Relaxed structures: Nb4WCN4

One point defect at a time was put into Nb4WCN4: N vacancy (site 3 of 4); Nb vacancy (site 2 of 4); O interstitial. The perfect cell has 40 atoms. Its lattice was held, and the atoms relaxed.

A neutral N vacancy (site 3 of 4) in Nb4WCN4 (P3m1), 40-atom cell, relaxed in r2SCAN:
{"group": "P3m1", "cell": {"a": 5.901, "c": 14.37}, "sites": [["C", "1a", 0, 0, 0.5984], ["C", "3d", 0.0021, 0.5011, 0.5985], ["N", "1a", 0, 0, 0.0025], ["N", "1a", 0, 0, 0.2078], ["N", "1a", 0, 0, 0.8032], ["N", "3d", 0.0005, 0.5003, 0.3906], ["N", "3d", 0.0009, 0.5004, 0.0027], ["N", "3d", 0.5, 0, 0.8032], ["N", "3d", 0.5025, 0.0049, 0.2037], ["Nb", "1c", "2/3", "1/3", 0.1002], ["Nb", "1c", "2/3", "1/3", 0.499], ["Nb", "1c", "2/3", "1/3", 0.6991], ["Nb", "1c", "2/3", "1/3", 0.9003], ["Nb", "3d", 0.1664, 0.3327, 0.6989], ["Nb", "3d", 0.1666, 0.3332, 0.1014], ["Nb", "3d", 0.1667, 0.3334, 0.9005], ["Nb", "3d", 0.1668, 0.3337, 0.5006], ["W", "1c", "2/3", "1/3", 0.2987], ["W", "3d", 0.1679, 0.3358, 0.2996]]}

A neutral N vacancy (site 3 of 4) in Nb4WCN4 (P3m1), 40-atom cell, relaxed in PBEsol:
{"group": "P3m1", "cell": {"a": 5.868, "c": 14.262}, "sites": [["C", "1a", 0, 0, 0.5992], ["C", "3d", 0.0023, 0.5012, 0.5986], ["N", "1a", 0, 0, 0.002], ["N", "1a", 0, 0, 0.2071], ["N", "1a", 0, 0, 0.8029], ["N", "3d", 0.0004, 0.5002, 0.3917], ["N", "3d", 0.001, 0.5005, 0.0023], ["N", "3d", 0.5001, 0.0002, 0.8029], ["N", "3d", 0.5021, 0.0042, 0.2033], ["Nb", "1c", "2/3", "1/3", 0.1003], ["Nb", "1c", "2/3", "1/3", 0.4985], ["Nb", "1c", "2/3", "1/3", 0.6994], ["Nb", "1c", "2/3", "1/3", 0.9004], ["Nb", "3d", 0.1662, 0.3324, 0.5004], ["Nb", "3d", 0.1664, 0.3327, 0.6993], ["Nb", "3d", 0.1666, 0.3332, 0.1013], ["Nb", "3d", 0.1667, 0.3334, 0.9005], ["W", "1c", "2/3", "1/3", 0.2987], ["W", "3d", 0.1675, 0.335, 0.2995]]}

A neutral Nb vacancy (site 2 of 4) in Nb4WCN4 (P3m1), 40-atom cell, relaxed in r2SCAN:
{"group": "P3m1", "cell": {"a": 5.901, "c": 14.37}, "sites": [["C", "1b", "1/3", "2/3", 0.6009], ["C", "3d", 0.356, 0.178, 0.5987], ["N", "1b", "1/3", "2/3", 0.0029], ["N", "1b", "1/3", "2/3", 0.2037], ["N", "1b", "1/3", "2/3", 0.3892], ["N", "1b", "1/3", "2/3", 0.8006], ["N", "3d", 0.3321, 0.1661, 0.2043], ["N", "3d", 0.3323, 0.1661, 0.001], ["N", "3d", 0.3335, 0.1667, 0.3912], ["N", "3d", 0.3508, 0.1754, 0.8041], ["Nb", "1a", 0, 0, 0.0984], ["Nb", "1a", 0, 0, 0.5174], ["Nb", "1a", 0, 0, 0.8907], ["Nb", "3d", 0.0003, 0.5001, 0.0996], ["Nb", "3d", 0.5004, 0.0008, 0.5011], ["Nb", "3d", 0.5013, 0.0027, 0.8996], ["Nb", "3d", 0.507, 0.014, 0.6994], ["W", "1a", 0, 0, 0.3014], ["W", "3d", 0.5005, 0.001, 0.2993]]}

A neutral Nb vacancy (site 2 of 4) in Nb4WCN4 (P3m1), 40-atom cell, relaxed in PBEsol:
{"group": "P3m1", "cell": {"a": 5.868, "c": 14.262}, "sites": [["C", "1b", "1/3", "2/3", 0.6006], ["C", "3d", 0.3571, 0.1786, 0.5984], ["N", "1b", "1/3", "2/3", 0.0028], ["N", "1b", "1/3", "2/3", 0.203], ["N", "1b", "1/3", "2/3", 0.39], ["N", "1b", "1/3", "2/3", 0.801], ["N", "3d", 0.332, 0.166, 0.0008], ["N", "3d", 0.3321, 0.166, 0.2037], ["N", "3d", 0.3331, 0.1666, 0.3925], ["N", "3d", 0.3509, 0.1754, 0.8041], ["Nb", "1a", 0, 0, 0.0987], ["Nb", "1a", 0, 0, 0.5157], ["Nb", "1a", 0, 0, 0.891], ["Nb", "3d", 0.0002, 0.5001, 0.0998], ["Nb", "3d", 0.5002, 0.0005, 0.5006], ["Nb", "3d", 0.5013, 0.0025, 0.8998], ["Nb", "3d", 0.5063, 0.0127, 0.6996], ["W", "1a", 0, 0, 0.3016], ["W", "3d", 0.5005, 0.0009, 0.2995]]}

A neutral O interstitial in Nb4WCN4 (P3m1), 40-atom cell, relaxed in r2SCAN:
41
Lattice="2.9505 -5.1104 0 -5.901 0 0 0 0 -14.3696" pbc="T T T"
Nb -1.467 -4.273 -12.958
Nb 1.486 -4.282 -12.957
Nb -2.94 -1.72 -12.963
Nb 0.003 -1.716 -12.963
N -2.928 -3.432 -11.578
N 0.015 -3.423 -11.558
N -4.422 -0.869 -11.562
N -1.476 -0.875 -11.552
Nb 1.448 -4.26 -10.081
Nb -3.016 -1.765 -10.1
Nb 0.078 -1.772 -10.117
Nb -1.479 -4.239 -10.046
O -0.799 -0.674 -8.666
C -2.991 -3.368 -8.598
C -0.041 -3.35 -8.598
C -4.412 -0.864 -8.592
C -2.152 -0.604 -8.63
Nb 1.425 -4.278 -7.184
Nb -1.489 -4.235 -7.167
Nb -3.026 -1.744 -7.125
Nb 0.067 -1.736 -7.123
N -2.944 -3.422 -5.572
N 0.022 -3.411 -5.607
N -1.488 -0.862 -5.604
N -4.428 -0.849 -5.604
W -1.471 -4.259 -4.284
W 1.482 -4.271 -4.284
W -2.945 -1.712 -4.274
W -0.007 -1.71 -4.283
N -2.948 -3.416 -2.915
N 0.007 -3.416 -2.923
N -4.424 -0.863 -2.922
N -1.471 -0.855 -2.914
Nb -1.469 -4.27 -1.448
Nb 1.481 -4.268 -1.446
Nb -2.944 -1.715 -1.447
Nb 0.005 -1.714 -1.448
N -2.943 -3.422 -0.04
N 0.007 -3.421 -0.042
N -4.42 -0.864 -0.042
N -1.469 -0.863 -0.042

A neutral O interstitial in Nb4WCN4 (P3m1), 40-atom cell, relaxed in PBEsol:
41
Lattice="2.9342 -5.0822 0 -5.8684 0 0 0 0 -14.2616" pbc="T T T"
Nb 1.476 -4.257 -12.862
Nb -1.459 -4.248 -12.863
Nb -2.926 -1.71 -12.868
Nb 0.002 -1.706 -12.866
N -2.915 -3.413 -11.49
N 0.015 -3.401 -11.47
N -4.401 -0.86 -11.473
N -1.471 -0.87 -11.467
Nb -1.469 -4.222 -9.979
Nb 1.443 -4.235 -10.012
Nb -3 -1.752 -10.035
Nb 0.068 -1.749 -10.04
C -2.157 -0.594 -8.561
O -0.797 -0.643 -8.58
C -2.968 -3.349 -8.535
C -0.033 -3.339 -8.536
C -4.388 -0.859 -8.531
Nb 1.431 -4.254 -7.117
Nb -1.475 -4.217 -7.107
Nb -3.006 -1.737 -7.062
Nb 0.063 -1.73 -7.067
N 0.022 -3.396 -5.579
N -1.479 -0.866 -5.573
N -4.406 -0.845 -5.579
N -2.925 -3.408 -5.545
W 1.475 -4.252 -4.252
W -1.46 -4.238 -4.253
W -0.007 -1.702 -4.25
W -2.929 -1.706 -4.243
N -2.931 -3.399 -2.885
N 0.008 -3.399 -2.892
N -4.399 -0.86 -2.892
N -1.463 -0.852 -2.882
Nb -1.461 -4.247 -1.439
Nb 1.472 -4.245 -1.437
Nb -2.928 -1.706 -1.437
Nb 0.005 -1.705 -1.438
N -2.928 -3.403 -0.038
N 0.007 -3.402 -0.039
N -4.396 -0.859 -0.038
N -1.461 -0.859 -0.039
